Relaxed structures: Mg2ScSn

Hydrostatic pressure was applied to Mg2ScSn. The atoms and the lattice relaxed at each pressure.

Mg2ScSn (P4/mmm), relaxed in BEEF-vdW (VASP):
{"group": "P4/mmm", "cell": {"a": 4.38, "c": 4.597}, "sites": [["Mg", "2e", 0, 0.5, 0.5], ["Sc", "1a", 0, 0, 0], ["Sn", "1c", 0.5, 0.5, 0]]}

Mg2ScSn (P4/mmm), relaxed in LAK (VASP):
{"group": "P4/mmm", "cell": {"a": 4.391, "c": 4.595}, "sites": [["Mg", "2e", 0, 0.5, 0.5], ["Sc", "1a", 0, 0, 0], ["Sn", "1c", 0.5, 0.5, 0]]}

Mg2ScSn (P4/mmm), relaxed in HSE06 (our DFT code):
{"group": "P4/mmm", "cell": {"a": 4.347, "c": 4.592}, "sites": [["Mg", "2e", 0, 0.5, 0.5], ["Sc", "1a", 0, 0, 0], ["Sn", "1c", 0.5, 0.5, 0]]}

Mg2ScSn (P4/mmm), relaxed in HISS (our DFT code):
{"group": "P4/mmm", "cell": {"a": 4.341, "c": 4.59}, "sites": [["Mg", "2e", 0, 0.5, 0.5], ["Sc", "1a", 0, 0, 0], ["Sn", "1c", 0.5, 0.5, 0]]}

Mg2ScSn (P4/mmm), at 2 GPa, relaxed in r2SCAN (our DFT code):
{"group": "P4/mmm", "cell": {"a": 4.315, "c": 4.513}, "sites": [["Mg", "2e", 0, 0.5, 0.5], ["Sc", "1a", 0, 0, 0], ["Sn", "1c", 0.5, 0.5, 0]]}

Mg2ScSn (P4/mmm), at 2 GPa, relaxed in PBEsol (our DFT code):
{"group": "P4/mmm", "cell": {"a": 4.28, "c": 4.495}, "sites": [["Mg", "2e", 0, 0.5, 0.5], ["Sc", "1a", 0, 0, 0], ["Sn", "1c", 0.5, 0.5, 0]]}

Mg2ScSn (P4/mmm), at 2 GPa, relaxed in BEEF-vdW (VASP):
{"group": "P4/mmm", "cell": {"a": 4.335, "c": 4.537}, "sites": [["Mg", "2e", 0, 0.5, 0.5], ["Sc", "1a", 0, 0, 0], ["Sn", "1c", 0.5, 0.5, 0]]}

Mg2ScSn (P4/mmm), at 2 GPa, relaxed in LAK (VASP):
{"group": "P4/mmm", "cell": {"a": 4.35, "c": 4.539}, "sites": [["Mg", "2e", 0, 0.5, 0.5], ["Sc", "1a", 0, 0, 0], ["Sn", "1c", 0.5, 0.5, 0]]}

Mg2ScSn (P4/mmm), at 2 GPa, relaxed in HSE06 (our DFT code):
{"group": "P4/mmm", "cell": {"a": 4.306, "c": 4.536}, "sites": [["Mg", "2e", 0, 0.5, 0.5], ["Sc", "1a", 0, 0, 0], ["Sn", "1c", 0.5, 0.5, 0]]}

Mg2ScSn (P4/mmm), at 2 GPa, relaxed in HISS (our DFT code):
{"group": "P4/mmm", "cell": {"a": 4.301, "c": 4.534}, "sites": [["Mg", "2e", 0, 0.5, 0.5], ["Sc", "1a", 0, 0, 0], ["Sn", "1c", 0.5, 0.5, 0]]}

Mg2ScSn (P4/mmm), at 2 GPa, relaxed in LDA (SIESTA):
{"group": "P4/mmm", "cell": {"a": 4.244, "c": 4.463}, "sites": [["Mg", "2e", 0, 0.5, 0.5], ["Sc", "1a", 0, 0, 0], ["Sn", "1c", 0.5, 0.5, 0]]}

Mg2ScSn (P4/mmm), at 4 GPa, relaxed in r2SCAN (our DFT code):
{"group": "P4/mmm", "cell": {"a": 4.279, "c": 4.465}, "sites": [["Mg", "2e", 0, 0.5, 0.5], ["Sc", "1a", 0, 0, 0], ["Sn", "1c", 0.5, 0.5, 0]]}

Mg2ScSn (P4/mmm), at 4 GPa, relaxed in PBEsol (our DFT code):
{"group": "P4/mmm", "cell": {"a": 4.244, "c": 4.446}, "sites": [["Mg", "2e", 0, 0.5, 0.5], ["Sc", "1a", 0, 0, 0], ["Sn", "1c", 0.5, 0.5, 0]]}

Mg2ScSn (P4/mmm), at 4 GPa, relaxed in BEEF-vdW (VASP):
{"group": "P4/mmm", "cell": {"a": 4.296, "c": 4.486}, "sites": [["Mg", "2e", 0, 0.5, 0.5], ["Sc", "1a", 0, 0, 0], ["Sn", "1c", 0.5, 0.5, 0]]}

Mg2ScSn (P4/mmm), at 4 GPa, relaxed in LAK (VASP):
{"group": "P4/mmm", "cell": {"a": 4.313, "c": 4.488}, "sites": [["Mg", "2e", 0, 0.5, 0.5], ["Sc", "1a", 0, 0, 0], ["Sn", "1c", 0.5, 0.5, 0]]}

Mg2ScSn (P4/mmm), at 4 GPa, relaxed in HSE06 (our DFT code):
{"group": "P4/mmm", "cell": {"a": 4.27, "c": 4.486}, "sites": [["Mg", "2e", 0, 0.5, 0.5], ["Sc", "1a", 0, 0, 0], ["Sn", "1c", 0.5, 0.5, 0]]}

Mg2ScSn (P4/mmm), at 4 GPa, relaxed in HISS (our DFT code):
{"group": "P4/mmm", "cell": {"a": 4.266, "c": 4.485}, "sites": [["Mg", "2e", 0, 0.5, 0.5], ["Sc", "1a", 0, 0, 0], ["Sn", "1c", 0.5, 0.5, 0]]}

Mg2ScSn (P4/mmm), at 4 GPa, relaxed in LDA (SIESTA):
{"group": "P4/mmm", "cell": {"a": 4.211, "c": 4.417}, "sites": [["Mg", "2e", 0, 0.5, 0.5], ["Sc", "1a", 0, 0, 0], ["Sn", "1c", 0.5, 0.5, 0]]}

Mg2ScSn (P4/mmm), at 6 GPa, relaxed in r2SCAN (our DFT code):
{"group": "P4/mmm", "cell": {"a": 4.247, "c": 4.422}, "sites": [["Mg", "2e", 0, 0.5, 0.5], ["Sc", "1a", 0, 0, 0], ["Sn", "1c", 0.5, 0.5, 0]]}

Mg2ScSn (P4/mmm), at 6 GPa, relaxed in PBEsol (our DFT code):
{"group": "P4/mmm", "cell": {"a": 4.212, "c": 4.403}, "sites": [["Mg", "2e", 0, 0.5, 0.5], ["Sc", "1a", 0, 0, 0], ["Sn", "1c", 0.5, 0.5, 0]]}

Mg2ScSn (P4/mmm), at 6 GPa, relaxed in BEEF-vdW (VASP):
{"group": "P4/mmm", "cell": {"a": 4.261, "c": 4.44}, "sites": [["Mg", "2e", 0, 0.5, 0.5], ["Sc", "1a", 0, 0, 0], ["Sn", "1c", 0.5, 0.5, 0]]}

Mg2ScSn (P4/mmm), at 6 GPa, relaxed in LDA (GPAW):
{"group": "P4/mmm", "cell": {"a": 4.162, "c": 4.349}, "sites": [["Mg", "2e", 0, 0.5, 0.5], ["Sc", "1a", 0, 0, 0], ["Sn", "1c", 0.5, 0.5, 0]]}

Mg2ScSn (P4/mmm), at 6 GPa, relaxed in LAK (VASP):
{"group": "P4/mmm", "cell": {"a": 4.278, "c": 4.445}, "sites": [["Mg", "2e", 0, 0.5, 0.5], ["Sc", "1a", 0, 0, 0], ["Sn", "1c", 0.5, 0.5, 0]]}

Mg2ScSn (P4/mmm), at 6 GPa, relaxed in HSE06 (our DFT code):
{"group": "P4/mmm", "cell": {"a": 4.238, "c": 4.441}, "sites": [["Mg", "2e", 0, 0.5, 0.5], ["Sc", "1a", 0, 0, 0], ["Sn", "1c", 0.5, 0.5, 0]]}

Mg2ScSn (P4/mmm), at 6 GPa, relaxed in HISS (our DFT code):
{"group": "P4/mmm", "cell": {"a": 4.235, "c": 4.441}, "sites": [["Mg", "2e", 0, 0.5, 0.5], ["Sc", "1a", 0, 0, 0], ["Sn", "1c", 0.5, 0.5, 0]]}
